Relaxed structures: SnHfSiO6

Biaxial strain was applied to SnHfSiO6 in the (001) plane. Positive strain is tensile. Indices refer to the conventional cell of the ordered crystal (P2). The atoms and the rest of the lattice relaxed, so that the only stress is the imposed one.

SnHfSiO6 (P2), -2% biaxial strain in the (001) plane, relaxed in PBE (VASP):
{"group": "P2", "cell": {"a": 5.522, "b": 6.229, "c": 5.829, "beta": 115.95}, "sites": [["Hf", "1c", 0.5, 0.3225, 0], ["O", "2e", 0.1915, 0.5021, 0.8058], ["O", "2e", 0.2308, 0.8517, 0.4078], ["O", "2e", 0.4547, 0.1488, 0.2543], ["Si", "1d", 0.5, 0.9998, 0.5], ["Sn", "1b", 0, 0.6726, 0.5]]}

SnHfSiO6 (P2), -1% biaxial strain in the (001) plane, relaxed in PBE (VASP):
{"group": "P2", "cell": {"a": 5.578, "b": 6.292, "c": 5.786, "beta": 116.36}, "sites": [["Hf", "1c", 0.5, 0.3228, 0], ["O", "2e", 0.1942, 0.5024, 0.8047], ["O", "2e", 0.2326, 0.8518, 0.4104], ["O", "2e", 0.4523, 0.1471, 0.252], ["Si", "1d", 0.5, 0.9986, 0.5], ["Sn", "1b", 0, 0.6761, 0.5]]}

SnHfSiO6 (P2), +1% biaxial strain in the (001) plane, relaxed in PBE (VASP):
{"group": "P2", "cell": {"a": 5.691, "b": 6.42, "c": 5.695, "beta": 117.2}, "sites": [["Hf", "1c", 0.5, 0.3234, 0], ["O", "2e", 0.1994, 0.5031, 0.8027], ["O", "2e", 0.2363, 0.8518, 0.416], ["O", "2e", 0.4474, 0.1442, 0.2471], ["Si", "1d", 0.5, 0.9961, 0.5], ["Sn", "1b", 0, 0.6824, 0.5]]}

SnHfSiO6 (P2), +2% biaxial strain in the (001) plane, relaxed in PBE (VASP):
{"group": "P2", "cell": {"a": 5.65, "b": 6.483, "c": 5.747, "beta": 117.67}, "sites": [["Hf", "1b", 0, 0.6765, 0.5], ["O", "2e", 0.1982, 0.4964, 0.798], ["O", "2e", 0.2446, 0.8572, 0.4451], ["O", "2e", 0.4188, 0.1483, 0.238], ["Si", "1d", 0.5, 0.0051, 0.5], ["Sn", "1c", 0.5, 0.3147, 0]]}

SnHfSiO6 (P2), +2% biaxial strain in the (001) plane, other dimensions held, relaxed in PBE (VASP):
{"group": "P2", "cell": {"a": 5.747, "b": 6.483, "c": 5.764, "beta": 117.23}, "sites": [["Hf", "1c", 0.5, 0.3213, 0], ["O", "2e", 0.2052, 0.502, 0.797], ["O", "2e", 0.2386, 0.8531, 0.4226], ["O", "2e", 0.4478, 0.1442, 0.2478], ["Si", "1d", 0.5, 0.9973, 0.5], ["Sn", "1b", 0, 0.6826, 0.5]]}
